Relaxed structures: Nb5Ge3

The amount of Bi in Nb5Ge3 was varied, by putting it in place of one Ge atom (9-fold site) in cells of 32 and 16 atoms. In each cell the atoms and the lattice relaxed.

Nb5Ge3 (I4/mcm), relaxed in PBE (GPAW):
{"group": "I4/mcm", "cell": {"a": 6.702, "c": 12.062}, "sites": [["Ge", "4a", 0, 0, 0.25], ["Ge", "8h", 0.1353, 0.3647, 0.5], ["Nb", "4c", 0, 0, 0], ["Nb", "16l", 0.1627, 0.3373, 0.1522]]}

Nb5Ge3 (I4/mcm), relaxed in r2SCAN (VASP):
{"group": "I4/mcm", "cell": {"a": 6.707, "c": 12.074}, "sites": [["Ge", "4a", 0, 0, 0.25], ["Ge", "8h", 0.1346, 0.3654, 0.5], ["Nb", "4c", 0, 0, 0], ["Nb", "16l", 0.1631, 0.3369, 0.1522]]}

Bi substituting for Ge (9-fold site) in Nb5Ge3 (I4/mcm), 8.33% Bi, relaxed in PBE (GPAW):
{"group": "Cmm2", "cell": {"a": 9.534, "b": 12.142, "c": 9.561}, "sites": [["Bi", "2a", 0, 0, 0.8935], ["Ge", "2a", 0, 0, 0.6065], ["Ge", "2b", 0, 0.5, 0.1203], ["Ge", "2b", 0, 0.5, 0.387], ["Ge", "4c", 0.25, 0.25, 0.495], ["Ge", "4c", 0.25, 0.25, 0.9981], ["Ge", "4d", 0.1361, 0, 0.2499], ["Ge", "4d", 0.1363, 0.5, 0.7499], ["Nb", "4d", 0.2405, 0.5, 0.0049], ["Nb", "4d", 0.2493, 0.5, 0.4996], ["Nb", "4e", 0, 0.1529, 0.4115], ["Nb", "4e", 0, 0.1645, 0.1048], ["Nb", "4e", 0, 0.3478, 0.5876], ["Nb", "4e", 0, 0.3509, 0.9141], ["Nb", "8f", 0.1621, 0.3474, 0.2496], ["Nb", "8f", 0.1668, 0.1563, 0.7408]]}

Bi substituting for Ge (9-fold site) in Nb5Ge3 (I4/mcm), 8.33% Bi, relaxed in r2SCAN (VASP):
{"group": "Cmm2", "cell": {"a": 9.539, "b": 12.158, "c": 9.569}, "sites": [["Bi", "2a", 0, 0, 0.8933], ["Ge", "2a", 0, 0, 0.6068], ["Ge", "2b", 0, 0.5, 0.1208], ["Ge", "2b", 0, 0.5, 0.3864], ["Ge", "4c", 0.25, 0.25, 0.495], ["Ge", "4c", 0.25, 0.25, 0.9981], ["Ge", "4d", 0.1356, 0, 0.25], ["Ge", "4d", 0.1358, 0.5, 0.7499], ["Nb", "4d", 0.2406, 0.5, 0.005], ["Nb", "4d", 0.2493, 0.5, 0.4996], ["Nb", "4e", 0, 0.1528, 0.4117], ["Nb", "4e", 0, 0.1643, 0.1045], ["Nb", "4e", 0, 0.3479, 0.5873], ["Nb", "4e", 0, 0.3509, 0.9144], ["Nb", "8f", 0.1623, 0.3474, 0.2496], ["Nb", "8f", 0.1671, 0.1563, 0.7409]]}

Bi substituting for Ge (9-fold site) in Nb5Ge3 (I4/mcm), 16.7% Bi, relaxed in PBE (GPAW):
{"group": "Fmm2", "cell": {"a": 9.604, "b": 12.189, "c": 9.664}, "sites": [["Bi", "4a", 0, 0, 0.8543], ["Ge", "4a", 0, 0, 0.1377], ["Ge", "8b", 0.25, 0.25, 0.2573], ["Ge", "8d", 0.1371, 0, 0.4998], ["Nb", "8c", 0, 0.1498, 0.3368], ["Nb", "8c", 0, 0.1654, 0.6446], ["Nb", "8d", 0.241, 0, 0.2452], ["Nb", "16e", 0.1659, 0.1566, 0.0101]]}

Bi substituting for Ge (9-fold site) in Nb5Ge3 (I4/mcm), 16.7% Bi, relaxed in r2SCAN (VASP):
{"group": "Fmm2", "cell": {"a": 9.606, "b": 12.209, "c": 9.673}, "sites": [["Bi", "4a", 0, 0, 0.8544], ["Ge", "4a", 0, 0, 0.1374], ["Ge", "8b", 0.25, 0.25, 0.2574], ["Ge", "8d", 0.1367, 0, 0.4998], ["Nb", "8c", 0, 0.1497, 0.3365], ["Nb", "8c", 0, 0.1654, 0.6451], ["Nb", "8d", 0.2409, 0, 0.2452], ["Nb", "16e", 0.166, 0.1568, 0.01]]}
